Monoclinic Sc4Se5S from first principles

Sc4Se5S was modelled from Sc2Se3 (P21/m) by replacing 16.7% of the Se by S in an ordered pattern.

Method
r2SCAN: meta-GGA DFT (our DFT code), gave the structure
HSE06: hybrid DFT (VASP), at the r2SCAN geometry
PBEsol: plane-wave DFT (our DFT code), relaxed for itself
LDA: plane-wave DFT (Quantum ESPRESSO), at the r2SCAN geometry

Computing times, on virtual CPUs of a shared AMD EPYC server
Method | k-points | One run
r2SCAN (our DFT code) | 4×7×3 | 82 s on 1 CPU
PBEsol (our DFT code) | 4×7×3 | 58 s on 1 CPU
LDA (Quantum ESPRESSO) | 4×7×3 | not given
HSE06 (VASP) | 2×4×2 | not given
One run is the wall time to compute the 10-atom cell from scratch, at fixed geometry with those k-points, plus any analysis of its bands, orbitals and charges, which differs between methods.

The formation energy's elemental references include the S8 molecule.

Structure
The crystal is monoclinic (Pm). Its primitive cell in fractional coordinates:
a, b, c = 6.66, 3.847, 9.743 Å; α, β, γ = 90°, 103.3°, 90°
Sc 0.1481 0.75 0.1486
Sc 0.8711 0.25 0.8528
Sc 0.2643 0.75 0.5173
Sc 0.7192 0.25 0.4749
S 0.5073 0.75 0.3446
Se 0.4818 0.25 0.6673
Se 0.7662 0.75 0.0008
Se 0.253 0.25 0.0008
Se 0.9517 0.75 0.6521
Se 0.0372 0.25 0.3408

Stability
At 0 K, r2SCAN finds no imaginary vibration at the zone centre.

Properties
Property | Method and value
Band gap (eV) | r2SCAN gives 1.36, HSE06 gives 1.92, PBEsol gives 0.80, LDA gives 0.91
Formation energy (eV/atom) | r2SCAN gives −1.988, PBEsol gives −1.735
Volume per atom (Å³) | r2SCAN gives 24.30, PBEsol gives 23.28
Mean static permittivity | r2SCAN gives 17.0
Bulk modulus (GPa) | PBEsol gives 44
Harmonic-mean hole mass (m_e) | r2SCAN gives 0.60, PBEsol gives 0.33
Long-wavelength refractive index | r2SCAN gives 2.75
Shear modulus (GPa) | PBEsol gives 25

In r2SCAN the gap is indirect; the valence edge is mainly Se p; the conduction edge is mainly Sc d.